Crystal record: CaMg2CrSe4 (Fmmm)

CaMg2CrSe4 was derived from CaMg2MnSe4 (I4/mmm) by replacing Mn by Cr.

Structure relaxed by HSE06 in the program VASP. Relaxed separately: r2SCAN (VASP) and the machine-learned potential MACE-MPA-0.

Computing times, on virtual CPUs of a shared Intel Xeon server
Method | k-points | One run
HSE06 (VASP) | 2×2×2 | not given
r2SCAN (VASP) | 5×5×4 | not given
MACE-MPA-0 | n/a | under 1 s on 1 CPU
PBEsol+DMFT (w2dynamics) | 6×6×6 | 5.7 min on 8 CPUs
One run is the wall time to compute the 16-atom cell from scratch, at fixed geometry with those k-points, plus any analysis of its bands, orbitals and charges, which differs between methods. Semilocal runs correct the energies, forces and stresses of HSE06 (VASP) for a coarse k-mesh, and a single run's time leaves them out. DMFT's k-points and times are for primitive cells, which can have fewer atoms, and one run covers its bands and all the iterations of its loop.

To within 0.02 Å, the relaxed crystal has the higher symmetry I4/mmm. In a test of crystals so near a higher symmetry, about one in twenty had stopped over 1 meV per atom short of its minimum. The HSE06 k-mesh is coarse, which can put its gap about 0.1 eV off. Bulk CaMg2CrSe4 was computed with one antiparallel order, which can lower its symmetry. At its relaxed geometry under PBEsol, the parallel order ends about 260 meV per magnetic atom lower, so the moment, gap and stability given are not the ground state's.

data_CaMg2CrSe4
_symmetry_space_group_name_H-M 'Fmmm'
_symmetry_Int_Tables_number 69
_cell_length_a 7.982
_cell_length_b 7.984
_cell_length_c 10.891
_cell_angle_alpha 90
_cell_angle_beta 90
_cell_angle_gamma 90
loop_
_atom_site_label
_atom_site_fract_x
_atom_site_fract_y
_atom_site_fract_z
Mg1 0.25 0.25 0.25
Ca1 0 0 0
Cr1 0 0 0.5
Se1 0.25 0.25 0
Se2 0 0 0.2657

Band gap (eV): HSE06 gives 1.57, r2SCAN gives 0.30
Formation energy (eV/atom): HSE06 gives −1.411, r2SCAN gives −1.408, MACE-MPA-0 gives −1.168
Volume per atom (Å³): HSE06 gives 21.69, r2SCAN gives 21.68, MACE-MPA-0 gives 21.85
Bulk modulus (GPa): MACE-MPA-0 gives 60

In HSE06 the gap is indirect; the valence edge is mainly Cr d and Se p; the conduction edge is mainly Mg s. Dynamical mean-field theory (PBEsol+DMFT in w2dynamics; U = 4.5 eV and J = 0.7 eV on Cr d; a static U of 3 eV on Se p) describes the paramagnet at 600 K. Such results depend on U and J, and some true Mott insulators stay metals. The paramagnet is a bad metal, in which d electrons of Cr scatter too strongly to form quasiparticles, so it has no mass enhancement. It has unscreened d moments of up to 4.1 μB.

At 0 K, MACE-MPA-0 finds it unstable, with imaginary vibration at the zone centre (down to 25i cm⁻¹).